Computed properties of Cu2SiSTe2 (I4mm)

This crystal was derived from In2GeSTe2 (I4mm; itself made from InTe by substitution) by replacing Ge by Si, then replacing In by Cu.

We optimised the atoms and lattice with plane-wave PBEsol in VASP, keeping the symmetry. For comparison we relaxed it with the machine-learned potential PET-OMat-S.

Computing times, on virtual CPUs of a shared AMD EPYC server
Method | k-points | One run
PBEsol (VASP) | 9×9×9 | 5.4 min on 1 CPU
OFR2 (VASP) | 9×9×9 | 3.3 min on 4 CPUs
PET-OMat-S | n/a | under 1 s on 1 CPU
One run is the wall time to compute the 6-atom cell from scratch, at fixed geometry with those k-points, plus any analysis of its bands, orbitals and charges, which differs between methods.

A machine-learned potential finds that this structure, once disturbed, distorts and gains at least 45 meV per atom. In a related crystal, the density of states at E_F still moved on a denser k-mesh. The formation energy's elemental references include the S8 molecule. The density of states is a broadened average over interpolated bands, and can be 20% or more from the value at the Fermi level itself.

The crystal is tetragonal (I4mm). Its primitive cell in extended XYZ format, in Å:
6
Lattice="3.6065 0 0 0 3.6065 0 1.8032 -1.8032 9.3351" pbc="T T T"
S 1.803 1.803 6.558
Si 1.803 1.803 8.676
Cu 3.607 0 6.14
Cu 1.803 1.803 2.828
Te 3.607 0 3.586
Te 1.803 1.803 0.218

At 0 K, PET-OMat-S finds it unstable, with imaginary vibration at the zone centre (down to 86i cm⁻¹).

Formation energy (eV/atom): PBEsol gives −0.001, PET-OMat-S gives 0.017
Volume per atom (Å³): PBEsol gives 20.24, PET-OMat-S gives 21.18
Density of states at E_F (states/eV per atom): PBEsol gives 0.34

It has no band gap in PBEsol, and the states at the Fermi level are mainly Cu d and Te p. r2SCAN in the program VASP has no result, as it relaxes the parent to another structure.